Computed properties of KNO2 (C2)

The starting structure is a calculated one from the Alexandria database (agm005652776).

Method
We optimised the atoms and lattice with plane-wave PBEsol in VASP, keeping the symmetry. For comparison we relaxed it with the hybrid HSE06 (VASP) and the machine-learned potential SevenNet-0+D3(BJ).

Computing times, on virtual CPUs of a shared Intel Xeon server
Method | k-points | One run
PBEsol (VASP) | 7×7×6 | 33 s on 1 CPU
r2SCAN (VASP) | 7×7×6 | 88 s on 1 CPU
DD-r2SCANH (VASP) | 4×4×4 | 2.9 min on 2 CPUs
HSE06 (VASP) | 4×4×4 | 2.7 min on 4 CPUs
RPA@r2SCAN (VASP) | n/a | 26 min on 8 CPUs
SevenNet-0+D3(BJ) | n/a | under 1 s on 1 CPU
One run is the wall time to compute the 4-atom cell from scratch, at fixed geometry with those k-points, plus any analysis of its bands, orbitals and charges, which differs between methods. One run of DD-r2SCANH (VASP) leaves out the run for its permittivity. Semilocal runs correct the energies, forces and stresses of HSE06 (VASP) for a coarse k-mesh, and a single run's time leaves them out. The RPA's time for a cell covers about twenty starts of its program, on the primitive cell and several k-meshes, which count as one run.

The HSE06 k-mesh is coarse, which can put its gap about 0.05 eV off.

Structure
The crystal is monoclinic (C2). Its primitive cell in extended XYZ format, in Å:
4
Lattice="3.5346 -2.3461 0.0309 3.5346 2.3461 0.0309 -1.3919 0 4.3703" pbc="T T T"
N 2.839 0.549 2.216
O 3.224 -0.12 3.218
O 2.453 -0.12 1.214
K 3.535 2.334 0.031

Properties
Method | Band gap (eV) | Formation energy (eV/atom) | Volume per atom (Å³) | Mean static permittivity
PBEsol | 2.37 | −1.013 | 18.17 | 5.3
HSE06 | 4.46 | −0.920 | 18.87 | n/a
SevenNet-0+D3(BJ) | n/a | −1.059 | 18.77 | n/a

In PBEsol the gap is indirect; the valence edge is mainly O p and N p; the conduction edge is mainly N p and O p. The hybrid DD-r2SCANH in the program VASP disagrees on the band gap, giving 7.71 eV. LDA in the program GPAW disagrees on the volume per atom, giving 16.35 Å³. Local-orbital vdW-DF-C09 in the program SIESTA has no result, as its relaxation didn't settle in 14 steps.

Experiment
A sample of this composition has been made, with a cell that fits P21/c (quoted by Duan et al., 2001).

Stability
At 0 K, PBEsol finds a vibration that is very soft or unstable, though PBEsol in the program Quantum ESPRESSO finds no imaginary vibration at the zone centre. The RPA's numerical error is about 5 meV per atom in a crystal with a clear gap and 15 in one without, or at times three times that, so it doesn't resolve smaller differences. In RPA@r2SCAN (VASP), at the PBEsol geometry and so with some strain energy, this crystal's formation energy from the elements is −0.954 eV/atom.